Relaxed structures: VAl2B2O7

In VAl2B2O7, one V atom in 4 was replaced by Hf or W. All runs used one cell of 48 atoms, in which the atoms and the lattice relaxed.

VAl2B2O7 (R32), spin-polarized, relaxed in r2SCAN:
{"group": "R32", "cell": {"a": 4.667, "c": 22.874}, "sites": [["Al", "6c", 0, 0, 0.4267], ["B", "6c", 0, 0, 0.2706], ["O", "3b", 0, 0, 0.5], ["O", "18f", 0.0043, 0.7085, 0.2714], ["V", "3a", 0, 0, 0]]}

VAl2B2O7 (R32), spin-polarized, relaxed in PBEsol:
{"group": "R32", "cell": {"a": 4.648, "c": 22.809}, "sites": [["Al", "6c", 0, 0, 0.4263], ["B", "6c", 0, 0, 0.2717], ["O", "3b", 0, 0, 0.5], ["O", "18f", 0.0024, 0.7052, 0.7281], ["V", "3a", 0, 0, 0]]}

VAl2B2O7 (R32), spin-polarized, relaxed in HSE06:
{"group": "R32", "cell": {"a": 4.669, "c": 22.932}, "sites": [["Al", "6c", 0, 0, 0.427], ["B", "6c", 0, 0, 0.2704], ["O", "3b", 0, 0, 0.5], ["O", "18f", 0.0062, 0.7102, 0.2713], ["V", "3a", 0, 0, 0]]}

Hf substituting for V in VAl2B2O7 (R32), 1 in 4, spin-polarized, relaxed in r2SCAN:
{"group": "R32", "cell": {"a": 9.332, "c": 23.136}, "sites": [["Al", "6c", 0, 0, 0.4272], ["Al", "18f", 0.0025, 0.5036, 0.4277], ["B", "6c", 0, 0, 0.2709], ["B", "18f", 0.001, 0.5005, 0.2694], ["Hf", "3a", 0, 0, 0], ["O", "3b", 0, 0, 0.5], ["O", "9e", 0, 0.505, 0.5], ["O", "18f", 0.0005, 0.6472, 0.2705], ["O", "18f", 0.0029, 0.1484, 0.7285], ["O", "18f", 0.0186, 0.1873, 0.066], ["O", "18f", 0.02, 0.185, 0.6047], ["V", "9d", 0, 0.4997, 0]]}

Hf substituting for V in VAl2B2O7 (R32), 1 in 4, spin-polarized, relaxed in PBEsol:
{"group": "R32", "cell": {"a": 9.314, "c": 23.068}, "sites": [["Al", "6c", 0, 0, 0.427], ["Al", "18f", 0.0037, 0.504, 0.4273], ["B", "6c", 0, 0, 0.2716], ["B", "18f", 0.0014, 0.5001, 0.2707], ["Hf", "3a", 0, 0, 0], ["O", "3b", 0, 0, 0.5], ["O", "9e", 0, 0.5042, 0.5], ["O", "18f", 0.0006, 0.1481, 0.2716], ["O", "18f", 0.0014, 0.6479, 0.2716], ["O", "18f", 0.0173, 0.1856, 0.6045], ["O", "18f", 0.0179, 0.1847, 0.0642], ["V", "9d", 0, 0.5017, 0]]}

W substituting for V in VAl2B2O7 (R32), 1 in 4, spin-polarized, relaxed in r2SCAN:
{"group": "R32", "cell": {"a": 9.31, "c": 23.052}, "sites": [["Al", "6c", 0, 0, 0.4271], ["Al", "18f", 0.0004, 0.5011, 0.4274], ["B", "6c", 0, 0, 0.271], ["B", "18f", 0.0003, 0.502, 0.2696], ["O", "3b", 0, 0, 0.5], ["O", "9e", 0, 0.5007, 0.5], ["O", "18f", 0.0013, 0.6494, 0.2703], ["O", "18f", 0.0033, 0.1489, 0.7282], ["O", "18f", 0.021, 0.1856, 0.0652], ["O", "18f", 0.021, 0.1862, 0.6046], ["V", "9d", 0, 0.4989, 0], ["W", "3a", 0, 0, 0]]}

W substituting for V in VAl2B2O7 (R32), 1 in 4, spin-polarized, relaxed in PBEsol:
{"group": "R32", "cell": {"a": 9.265, "c": 22.997}, "sites": [["Al", "6c", 0, 0, 0.4267], ["Al", "18f", 0.0002, 0.5008, 0.573], ["B", "6c", 0, 0, 0.2722], ["B", "18f", 0.0001, 0.5029, 0.2709], ["O", "3b", 0, 0, 0.5], ["O", "9e", 0, 0.5002, 0.5], ["O", "18f", 0.0003, 0.1488, 0.7277], ["O", "18f", 0.0053, 0.6536, 0.2709], ["O", "18f", 0.0188, 0.1871, 0.6051], ["O", "18f", 0.0228, 0.1818, 0.0654], ["V", "9d", 0, 0.4979, 0], ["W", "3a", 0, 0, 0]]}
